Monoclinic Ga4BNP4 from first principles

The starting structure is that of GaP (F-43m), with 1/5 of the P replaced by N and 1/5 of the Ga replaced by B in one ordered arrangement.

How was it computed?
We optimised the atoms and lattice with plane-wave HSE06 in our DFT code, keeping the symmetry. For comparison we relaxed it with r2SCAN (our DFT code) and the machine-learned potential MACE-MPA-0.

Computing times, on virtual CPUs of a shared AMD EPYC server
Method | k-points | One run
HSE06 (our DFT code) | 7×7×7 | 1.8 min on 8 CPUs
HSE06 (VASP) | 4×4×4 | not given
r2SCAN (our DFT code) | 7×7×7 | 2.3 min on 1 CPU
r2SCAN+D3(BJ)-ATM (our DFT code) | 7×7×7 | 71 s on 1 CPU
OFR2 (VASP) | 7×7×7 | not given
HSE03 (our DFT code) | 4×4×4 | 87 s on 2 CPUs
MACE-MPA-0 | n/a | under 1 s on 1 CPU
One run is the wall time to compute the 10-atom cell from scratch, at fixed geometry with those k-points, plus any analysis of its bands, orbitals and charges, which differs between methods. Semilocal runs correct the energies, forces and stresses of HSE06 (VASP) and HSE03 (our DFT code) for a coarse k-mesh, and a single run's time leaves them out.

The formation energy's elemental references include orthorhombic P.

What does the calculation predict?
Property | HSE06 | r2SCAN | MACE-MPA-0
Band gap (eV) | 1.16 | 0.74 | n/a
Formation energy (eV/atom) | −0.324 | −0.353 | −0.261
Volume per atom (Å³) | 16.45 | 16.44 | 16.93
Bulk modulus (GPa) | n/a | n/a | 84
Harmonic-mean electron mass (m_e) | n/a | 0.386 | n/a

In HSE06 the gap is indirect; the valence edge is mainly P p. PBEsol in our DFT code disagrees on the band gap, giving 0.37 eV. Local-orbital WC in the program SIESTA disagrees on the band gap, giving 0.40 eV.

What is known of its stability?
At 0 K, PBEsol in our DFT code finds no imaginary vibration at the zone centre.

Where are the atoms?
Monoclinic, Cm (No. 8), with a = 11.708 Å, b = 3.604 Å, c = 8.887 Å, β = 118.7°
B 2a (0.1680, 0, 0.791)
N 2a (0.0250, 0, 0.756)
P 2a (0.2120, 0, 0.593), 2a (0.4017, 0, 0.363), 2a (0.5885, 0, 0.135), 2a (0.7700, 0, 0.909)
Ga 2a (0.9893, 0, 0.958), 2a (0.4317, 0, 0.643), 2a (0.6127, 0, 0.412), 2a (0.8011, 0, 0.189)